Relaxed structures: Nb6WPd

In Nb6WPd, every Nb atom was replaced by V, Zr or Ta. Each began in the structure of Nb6WPd, and the atoms and the lattice relaxed within its symmetry.

Nb6WPd (I4/mmm), relaxed in PBEsol (our DFT code):
{"group": "I4/mmm", "cell": {"a": 4.574, "c": 12.947}, "sites": [["Nb", "4e", 0, 0, 0.2465], ["Nb", "8g", 0, 0.5, 0.1237], ["Pd", "2b", 0, 0, 0.5], ["W", "2a", 0, 0, 0]]}

Nb6WPd (I4/mmm), relaxed in mBEEF (VASP):
{"group": "I4/mmm", "cell": {"a": 4.573, "c": 12.943}, "sites": [["Nb", "4e", 0, 0, 0.246], ["Nb", "8g", 0, 0.5, 0.1234], ["Pd", "2b", 0, 0, 0.5], ["W", "2a", 0, 0, 0]]}

Nb6WPd (I4/mmm), relaxed in r2SCAN+D3(BJ)-ATM (our DFT code):
{"group": "I4/mmm", "cell": {"a": 4.593, "c": 13.039}, "sites": [["Nb", "4e", 0, 0, 0.2464], ["Nb", "8g", 0, 0.5, 0.1235], ["Pd", "2b", 0, 0, 0.5], ["W", "2a", 0, 0, 0]]}

Nb6WPd (I4/mmm), relaxed in HISS (our DFT code):
{"group": "I4/mmm", "cell": {"a": 4.574, "c": 13.115}, "sites": [["Nb", "4e", 0, 0, 0.2458], ["Nb", "8g", 0, 0.5, 0.1232], ["Pd", "2b", 0, 0, 0.5], ["W", "2a", 0, 0, 0]]}

Nb6WPd (I4/mmm), relaxed in HSE06 (our DFT code):
{"group": "I4/mmm", "cell": {"a": 4.587, "c": 13.061}, "sites": [["Nb", "4e", 0, 0, 0.2459], ["Nb", "8g", 0, 0.5, 0.1234], ["Pd", "2b", 0, 0, 0.5], ["W", "2a", 0, 0, 0]]}

V6WPd (I4/mmm), relaxed in PBEsol (our DFT code):
{"group": "I4/mmm", "cell": {"a": 4.214, "c": 12.064}, "sites": [["Pd", "2b", 0, 0, 0.5], ["V", "4e", 0, 0, 0.2476], ["V", "8g", 0, 0.5, 0.131], ["W", "2a", 0, 0, 0]]}

V6WPd (I4/mmm), relaxed in mBEEF (VASP):
{"group": "I4/mmm", "cell": {"a": 4.224, "c": 12.089}, "sites": [["Pd", "2b", 0, 0, 0.5], ["V", "4e", 0, 0, 0.2474], ["V", "8g", 0, 0.5, 0.1293], ["W", "2a", 0, 0, 0]]}

V6WPd (I4/mmm), relaxed in r2SCAN+D3(BJ)-ATM (our DFT code):
{"group": "I4/mmm", "cell": {"a": 4.23, "c": 12.105}, "sites": [["Pd", "2b", 0, 0, 0.5], ["V", "4e", 0, 0, 0.2476], ["V", "8g", 0, 0.5, 0.1306], ["W", "2a", 0, 0, 0]]}

V6WPd (I4/mmm), relaxed in AM05 (SIESTA):
{"group": "I4/mmm", "cell": {"a": 4.215, "c": 12.079}, "sites": [["Pd", "2b", 0, 0, 0.5], ["V", "4e", 0, 0, 0.2476], ["V", "8g", 0, 0.5, 0.1308], ["W", "2a", 0, 0, 0]]}

Zr6WPd (I4/mmm), relaxed in PBEsol (our DFT code):
{"group": "I4/mmm", "cell": {"a": 4.663, "c": 14.763}, "sites": [["Pd", "2b", 0, 0, 0.5], ["W", "2a", 0, 0, 0], ["Zr", "4e", 0, 0, 0.2436], ["Zr", "8g", 0, 0.5, 0.1112]]}

Zr6WPd (I4/mmm), relaxed in mBEEF (VASP):
{"group": "I4/mmm", "cell": {"a": 4.677, "c": 14.972}, "sites": [["Pd", "2b", 0, 0, 0.5], ["W", "2a", 0, 0, 0], ["Zr", "4e", 0, 0, 0.2426], ["Zr", "8g", 0, 0.5, 0.1097]]}

Zr6WPd (I4/mmm), relaxed in r2SCAN+D3(BJ)-ATM (our DFT code):
{"group": "I4/mmm", "cell": {"a": 4.698, "c": 14.93}, "sites": [["Pd", "2b", 0, 0, 0.5], ["W", "2a", 0, 0, 0], ["Zr", "4e", 0, 0, 0.2426], ["Zr", "8g", 0, 0.5, 0.1106]]}

Zr6WPd (I4/mmm), relaxed in AM05 (SIESTA):
{"group": "I4/mmm", "cell": {"a": 4.671, "c": 14.747}, "sites": [["Pd", "2b", 0, 0, 0.5], ["W", "2a", 0, 0, 0], ["Zr", "4e", 0, 0, 0.2438], ["Zr", "8g", 0, 0.5, 0.1111]]}

Ta6WPd (I4/mmm), relaxed in PBEsol (our DFT code):
{"group": "I4/mmm", "cell": {"a": 4.549, "c": 13.127}, "sites": [["Pd", "2b", 0, 0, 0.5], ["Ta", "4e", 0, 0, 0.2474], ["Ta", "8g", 0, 0.5, 0.1228], ["W", "2a", 0, 0, 0]]}

Ta6WPd (I4/mmm), relaxed in mBEEF (VASP):
{"group": "I4/mmm", "cell": {"a": 4.529, "c": 13.016}, "sites": [["Pd", "2b", 0, 0, 0.5], ["Ta", "4e", 0, 0, 0.2471], ["Ta", "8g", 0, 0.5, 0.1234], ["W", "2a", 0, 0, 0]]}

Ta6WPd (I4/mmm), relaxed in r2SCAN+D3(BJ)-ATM (our DFT code):
{"group": "I4/mmm", "cell": {"a": 4.552, "c": 13.263}, "sites": [["Pd", "2b", 0, 0, 0.5], ["Ta", "4e", 0, 0, 0.2476], ["Ta", "8g", 0, 0.5, 0.1224], ["W", "2a", 0, 0, 0]]}

Ta6WPd (I4/mmm), relaxed in HISS (our DFT code):
{"group": "I4/mmm", "cell": {"a": 4.516, "c": 13.562}, "sites": [["Pd", "2b", 0, 0, 0.5], ["Ta", "4e", 0, 0, 0.2476], ["Ta", "8g", 0, 0.5, 0.1206], ["W", "2a", 0, 0, 0]]}

Ta6WPd (I4/mmm), relaxed in HSE06 (our DFT code):
{"group": "I4/mmm", "cell": {"a": 4.54, "c": 13.453}, "sites": [["Pd", "2b", 0, 0, 0.5], ["Ta", "4e", 0, 0, 0.2475], ["Ta", "8g", 0, 0.5, 0.1213], ["W", "2a", 0, 0, 0]]}

Ta6WPd (I4/mmm), relaxed in AM05 (SIESTA):
{"group": "I4/mmm", "cell": {"a": 4.545, "c": 13.101}, "sites": [["Pd", "2b", 0, 0, 0.5], ["Ta", "4e", 0, 0, 0.2475], ["Ta", "8g", 0, 0.5, 0.1229], ["W", "2a", 0, 0, 0]]}

Zr6WPd (I4/mmm), held on the lattice of Nb6WPd, relaxed in r2SCAN (our DFT code):
{"group": "I4/mmm", "cell": {"a": 4.606, "c": 13.081}, "sites": [["Pd", "2b", 0, 0, 0.5], ["W", "2a", 0, 0, 0], ["Zr", "4e", 0, 0, 0.2449], ["Zr", "8g", 0, 0.5, 0.1165]]}

Zr6WPd (I4/mmm), held on the lattice of Nb6WPd, relaxed in PBEsol (our DFT code):
{"group": "I4/mmm", "cell": {"a": 4.574, "c": 12.947}, "sites": [["Pd", "2b", 0, 0, 0.5], ["W", "2a", 0, 0, 0], ["Zr", "4e", 0, 0, 0.2463], ["Zr", "8g", 0, 0.5, 0.1174]]}

Zr6WPd (I4/mmm), held on the lattice of Nb6WPd, relaxed in mBEEF (VASP):
{"group": "I4/mmm", "cell": {"a": 4.572, "c": 12.944}, "sites": [["Pd", "2b", 0, 0, 0.5], ["W", "2a", 0, 0, 0], ["Zr", "4e", 0, 0, 0.2453], ["Zr", "8g", 0, 0.5, 0.1168]]}

Zr6WPd (I4/mmm), held on the lattice of Nb6WPd, relaxed in r2SCAN+D3(BJ)-ATM (our DFT code):
{"group": "I4/mmm", "cell": {"a": 4.593, "c": 13.039}, "sites": [["Pd", "2b", 0, 0, 0.5], ["W", "2a", 0, 0, 0], ["Zr", "4e", 0, 0, 0.2451], ["Zr", "8g", 0, 0.5, 0.1167]]}

Zr6WPd (I4/mmm), held on the lattice of Nb6WPd, relaxed in AM05 (SIESTA):
{"group": "I4/mmm", "cell": {"a": 4.576, "c": 12.948}, "sites": [["Pd", "2b", 0, 0, 0.5], ["W", "2a", 0, 0, 0], ["Zr", "4e", 0, 0, 0.2465], ["Zr", "8g", 0, 0.5, 0.1173]]}
